Relaxed structures: PtPd3Se8

One point defect at a time was put into PtPd3Se8: Pd vacancy (site 2 of 2); Se-on-Pd antisite (site 2 of 2); Se interstitial. The perfect cell has 36 atoms. Its lattice was held, and the atoms relaxed.

PtPd3Se8 (C2/m), relaxed in r2SCAN+rVV10:
{"group": "C2/m", "cell": {"a": 9.909, "b": 7.493, "c": 8.166, "beta": 127.32}, "sites": [["Pd", "2a", 0, 0, 0], ["Pd", "4f", 0.25, 0.25, 0.5], ["Pt", "2b", 0, 0.5, 0], ["Se", "4i", 0.2027, 0.5, 0.6683], ["Se", "4i", 0.2054, 0, 0.6684], ["Se", "8j", 0.0483, 0.2513, 0.834]]}

A neutral Pd vacancy (site 2 of 2) in PtPd3Se8 (C2/m), 36-atom cell, relaxed in r2SCAN+rVV10 (doubtful: the cell, or its vacuum, may be too small for this result):
{"group": "P-1", "cell": {"a": 8.166, "b": 8.171, "c": 12.282, "alpha": 104.17, "beta": 104.15, "gamma": 105.32}, "sites": [["Pd", "1e", 0.5, 0.5, 0], ["Pd", "1f", 0.5, 0, 0.5], ["Pd", "2i", 0.1626, 0.6607, 0.8337], ["Pd", "2i", 0.1639, 0.1624, 0.3305], ["Pd", "2i", 0.33, 0.8278, 0.1665], ["Pt", "1a", 0, 0, 0], ["Pt", "2i", 0.3336, 0.3247, 0.6614], ["Se", "2i", 0.0312, 0.1592, 0.5027], ["Se", "2i", 0.0362, 0.7041, 0.0014], ["Se", "2i", 0.1348, 0.9659, 0.8359], ["Se", "2i", 0.1512, 0.4679, 0.3192], ["Se", "2i", 0.2027, 0.8703, 0.3323], ["Se", "2i", 0.213, 0.3683, 0.8329], ["Se", "2i", 0.2693, 0.608, 0.657], ["Se", "2i", 0.2983, 0.1262, 0.165], ["Se", "2i", 0.3507, 0.5261, 0.1916], ["Se", "2i", 0.3753, 0.0351, 0.6692], ["Se", "2i", 0.4607, 0.2946, 0.4944], ["Se", "2i", 0.4622, 0.7876, 0.9979]]}

A neutral Pd vacancy (site 2 of 2) in PtPd3Se8 (C2/m), 36-atom cell, relaxed in rVV10 (doubtful: the cell, or its vacuum, may be too small for this result):
{"group": "P-1", "cell": {"a": 8.315, "b": 8.316, "c": 12.535, "alpha": 103.91, "beta": 103.9, "gamma": 106.0}, "sites": [["Pd", "1b", 0, 0, 0.5], ["Pd", "1c", 0, 0.5, 0], ["Pd", "2i", 0.1623, 0.6642, 0.3333], ["Pd", "2i", 0.3291, 0.8313, 0.6667], ["Pd", "2i", 0.3321, 0.3334, 0.1691], ["Pt", "1h", 0.5, 0.5, 0.5], ["Pt", "2i", 0.1647, 0.1722, 0.838], ["Se", "2i", 0.0343, 0.8784, 0.6669], ["Se", "2i", 0.0366, 0.3689, 0.1674], ["Se", "2i", 0.1345, 0.7955, 0.1688], ["Se", "2i", 0.1585, 0.029, 0.9976], ["Se", "2i", 0.1636, 0.3401, 0.6901], ["Se", "2i", 0.2026, 0.5352, 0.499], ["Se", "2i", 0.2909, 0.9663, 0.5012], ["Se", "2i", 0.3025, 0.4683, 0.005], ["Se", "2i", 0.3528, 0.6713, 0.8204], ["Se", "2i", 0.3678, 0.1999, 0.336], ["Se", "2i", 0.4544, 0.1166, 0.842], ["Se", "2i", 0.4636, 0.6351, 0.3348]]}

A neutral Se-on-Pd antisite (site 2 of 2) in PtPd3Se8 (C2/m), 36-atom cell, relaxed in r2SCAN+rVV10 (doubtful: the cell, or its vacuum, may be too small for this result):
36
Lattice="-3.9888 0 7.1249 5.8216 0 5.7331 -4.9052 11.2388 0.6959" pbc="T T T"
Se -3.336 7.524 2.645
Se -3.304 11.192 2.555
Se 0.458 1.873 3.215
Pd 0.452 5.603 3.212
Pd -4.452 5.65 3.912
Pd -4.441 9.382 3.913
Se -0.653 7.461 4.48
Se -0.685 3.793 4.57
Se 2.078 5.645 5.186
Se -5.584 7.529 5.183
Se -5.542 11.192 5.274
Se 2.358 1.863 5.365
Se -2.893 1.884 5.883
Se -2.871 5.595 5.886
Se -2.815 9.358 5.89
Pt 0.916 7.493 6.429
Pd 0.851 11.23 6.399
Pd 0.982 3.755 6.459
Se 4.38 1.883 6.797
Pt -4.075 3.75 7.086
Pd -3.989 7.493 7.125
Pt -3.902 11.235 7.164
Se -0.18 1.862 7.671
Se -0.206 5.622 7.671
Se -0.245 9.34 7.672
Se 2.527 3.773 8.42
Se -5.162 5.627 8.36
Se -5.107 9.39 8.364
Se -2.435 3.793 8.976
Se -2.393 7.456 9.067
Se -2.384 11.216 9.135
Pd 1.375 1.873 9.644
Pd -3.526 9.336 10.338
Se 0.228 3.769 10.848
Se -4.683 11.212 11.563
Se -1.95 9.363 12.312

A neutral Se-on-Pd antisite (site 2 of 2) in PtPd3Se8 (C2/m), 36-atom cell, relaxed in rVV10 (doubtful: the cell, or its vacuum, may be too small for this result):
36
Lattice="-4.0203 0 7.2799 5.8894 0 5.87 -4.9548 11.4924 0.7049" pbc="T T T"
Se -3.314 11.432 2.607
Se -3.354 7.687 2.698
Se 0.467 1.915 3.287
Pd 0.46 5.737 3.286
Pd -4.493 5.775 3.993
Pd -4.48 9.587 3.994
Se -0.666 7.637 4.582
Se -0.706 3.891 4.673
Se 2.115 5.77 5.31
Se -5.645 7.692 5.292
Se -5.612 11.432 5.381
Se 2.373 1.906 5.494
Se -2.883 1.93 6.002
Se -2.871 5.727 6.007
Se -2.828 9.573 6.023
Pd 0.886 11.483 6.54
Pd 0.983 3.841 6.61
Pt 0.935 7.662 6.575
Se 4.451 1.925 6.951
Pt -4.089 3.838 7.237
Pd -4.02 7.662 7.28
Pt -3.951 11.486 7.323
Se -0.22 5.755 7.848
Se -0.246 9.553 7.84
Se -0.203 1.901 7.853
Se -5.213 5.75 8.536
Se 2.569 3.857 8.609
Se -5.169 9.596 8.552
Se -2.429 3.891 9.178
Se -2.395 7.631 9.268
Se -2.391 11.472 9.331
Pd 1.402 1.915 9.862
Pd -3.548 9.549 10.567
Se 0.24 3.852 11.099
Se -4.72 11.467 11.821
Se -1.932 9.568 12.582

A neutral Se interstitial in PtPd3Se8 (C2/m), 36-atom cell, relaxed in r2SCAN+rVV10:
37
Lattice="-3.9888 0 7.1249 5.8216 0 5.7331 -4.9052 11.2388 0.6959" pbc="T T T"
Se -1.19 1.938 1.266
Se 1.626 0.097 1.927
Se -3.282 7.425 2.647
Pd 0.444 1.932 3.192
Pd 0.357 5.608 3.268
Pd -4.309 9.374 3.862
Se -0.666 0.047 4.377
Se -0.75 3.729 4.519
Se -0.792 7.386 4.67
Se -5.569 7.421 5.094
Se 1.994 1.831 5.2
Se 2.035 5.579 5.19
Se -2.874 1.958 5.875
Se -2.911 5.634 5.895
Se -2.882 9.378 5.925
Pd 0.865 3.719 6.443
Pt 0.941 7.44 6.473
Pt -4.048 3.779 7.138
Pd -4.123 7.504 7.097
Pt -4.136 11.222 7.089
Pd -3.991 0.086 7.157
Se -0.331 1.862 7.684
Se -0.241 5.598 7.683
Se -0.155 9.371 7.657
Se -5.534 9.379 8.136
Se 2.332 0.077 8.328
Se 2.477 3.658 8.369
Se -5.23 5.606 8.386
Se -2.536 7.358 8.998
Se -2.469 3.823 9.075
Pd 1.383 5.559 9.61
Pd 1.272 1.881 9.688
Pd -1.229 9.281 9.958
Se -3.966 9.383 10.51
Se 0.199 3.768 10.931
Se 0.059 0.118 11.095
Se -1.791 9.375 12.509

A neutral Se interstitial in PtPd3Se8 (C2/m), 36-atom cell, relaxed in rVV10:
37
Lattice="-4.0203 0 7.2799 5.8894 0 5.87 -4.9548 11.4924 0.7049" pbc="T T T"
Pd -0.024 0.087 0.032
Se -1.219 1.986 1.296
Se 1.615 0.073 1.983
Se -3.343 7.61 2.709
Pd 0.441 1.961 3.27
Pd 0.392 5.716 3.325
Pd -4.402 9.584 3.965
Se -0.688 0.042 4.51
Se -0.756 3.815 4.616
Se -0.783 7.538 4.728
Se -5.628 7.595 5.246
Se 2.054 1.86 5.288
Se 2.071 5.71 5.322
Se -2.884 2.002 6
Se -2.915 5.756 6
Se -2.883 9.586 6.05
Pd 0.885 3.81 6.582
Pt 0.933 7.622 6.617
Pt -4.078 3.861 7.288
Pd -4.114 7.66 7.269
Pt -4.135 11.485 7.251
Se -0.325 1.913 7.843
Se -0.219 9.59 7.817
Se -0.272 5.732 7.859
Se -5.516 9.589 8.368
Se 2.431 0.149 8.497
Se 2.513 3.774 8.549
Se -5.273 5.727 8.566
Se -2.429 7.41 9.142
Se -2.464 3.873 9.264
Pd 1.389 5.697 9.835
Pd 1.302 1.951 9.896
Pd -1.335 9.457 10.234
Se -3.964 9.614 10.702
Se 0.198 3.861 11.181
Se 0.058 0.167 11.33
Se -1.799 9.591 12.836
